Computed properties of GdNiP2 (P4/nmm)

GdNiP2 was modelled from GdNiSb2 (P4/nmm) by replacing Sb by P.

How was it computed?
VASP relaxed the cell in PBEsol, with PBE PAW potentials (P, Ni, Gd), a 500 eV cutoff, Gaussian smearing of 0.1 eV. That geometry also served for r2SCAN (VASP). A copy was also relaxed with the machine-learned potential PET-OMat-S.

Computing times, on virtual CPUs of a shared Intel Xeon server
Method | k-points | One run
PBEsol (VASP) | 10×10×5 | not given
r2SCAN (VASP) | 10×10×5 | not given
PET-OMat-S | n/a | under 1 s on 1 CPU
PBEsol+DMFT (w2dynamics) | 10×10×4 | 5.9 min on 8 CPUs
One run is the wall time to compute the 8-atom cell from scratch, at fixed geometry with those k-points, plus any analysis of its bands, orbitals and charges, which differs between methods. DMFT's k-points and times are for primitive cells, which can have fewer atoms, and one run covers its bands and all the iterations of its loop.

A machine-learned potential finds that this structure, once disturbed, distorts and gains at least 15 meV per atom. The formation energy's elemental references include orthorhombic P. PBEsol: Without U the 4f levels lie too near the Fermi level. r2SCAN: Without U the 4f levels lie too near the Fermi level. The density of states is a broadened average over interpolated bands, and can be 20% or more from the value at the Fermi level itself. The spins were started parallel, and another order may lie lower.

Where are the atoms?
The crystal is tetragonal (P4/nmm). Its primitive cell in POSCAR format:
GdNiP2
1.0
3.6913 0 0
0 3.6913 0
0 0 9.4773
Ni P Gd
2 4 2
Direct
0 0 0
0.5 0.5 0
0 0 0.5
0.5 0.5 0.5
0.5 0 0.8663
0 0.5 0.1337
0.5 0 0.2664
0 0.5 0.7336

What does the calculation predict?
Formation energy (eV/atom): PBEsol gives −1.077, PET-OMat-S gives −0.969
Spin moment per atom (μB): PBEsol gives 1.76, r2SCAN gives 1.84
Volume per atom (Å³): PBEsol gives 16.14, PET-OMat-S gives 16.76
Density of states at E_F (states/eV per atom): PBEsol gives 0.76, r2SCAN gives 0.60

It has no band gap in PBEsol. Dynamical mean-field theory (PBEsol+DMFT in w2dynamics; U = 8.5 eV and J = 0.93 eV on Ni d; a static U of 2 eV on P p; no 4f states) describes the paramagnet at 600 K. Such results depend on U and J, and some true Mott insulators stay metals. The paramagnet is a Fermi liquid. It has a mass enhancement of 1.2 and no large unscreened d moment.

What is known of its stability?
At 0 K, PET-OMat-S finds it unstable, with imaginary vibration at the zone centre (down to 169i cm⁻¹).